Crystal record: W3CrP8 (Cm)

The starting structure is Materials Project mp-1226193.

VASP relaxed the atoms and the lattice in PBE, with PBE PAW potentials (P, Cr_pv, W_sv), a 520 eV cutoff, Gaussian smearing of 0.1 eV and 9×9×2 k-points along the computed cell's own vectors. The spins are collinear and spin–orbit coupling is left out, so no moment has an orbital part. An atom's moment is the part within a sphere round it, so the atoms' moments needn't add up to the cell's.

Computing times, on virtual CPUs of a shared Intel Xeon server
Method | k-points | Work | Runs | Total CPU time
PBE (VASP) | 9×9×2 | 1 cell of 12 atoms, relaxed | 8 | 7.6 h
A total includes any relaxation, mostly from another method's geometry, and further runs for band edges, spin states, other properties or references, whose cells and meshes can differ.

The PBE formation energy is against the pure elements, each relaxed by the same method, and has no fitted corrections. In a test on known compounds, such values lay typically 0.05 eV per atom from measured enthalpies, and over 0.18 in one case of ten. It doesn't show whether the crystal is stable against other compounds.

Net spin moment of the 12-atom cell: PBE gives 0.00 μB
Formation energy: PBE gives −0.389 eV/atom
Volume: PBE gives 14.34 Å³ per atom

In PBE the state given has no atom with a moment of 0.1 μB or more, and no gap or one of under 0.1 eV. Its spins started with sizes of 3 μB on Cr. The crystal was first relaxed from a start with parallel spins, and two other patterns of signs were then tried at that geometry. Both ended with much the same moments as the first. An order that wasn't tried may lie lower. The relaxation kept the symmetry of the atoms and their starting spins. Any distortions of under 0.02 Å were then averaged out.

The crystal is monoclinic (Cm). Its 12-atom cell in fractional coordinates:
a, b, c = 4.514, 4.514, 12.974 Å; α, β, γ = 94.9°, 94.9°, 40.83°
P 0.8503 0.8503 0.4457
P 0.3486 0.3486 0.9507
P 0.6518 0.6518 0.0546
P 0.1498 0.1498 0.5409
P 0.1233 0.1233 0.271
P 0.623 0.623 0.7597
P 0.3795 0.3795 0.2457
P 0.8746 0.8746 0.7346
Cr 0.5547 0.5547 0.396
W 0.0542 0.0542 0.8965
W 0.9461 0.9461 0.1075
W 0.444 0.444 0.5971

Spin moments in μB, in the same order of atoms:
PBE: 0.00 0.00 0.00 0.00 0.00 0.00 0.00 0.00 0.00 0.00 0.00 0.00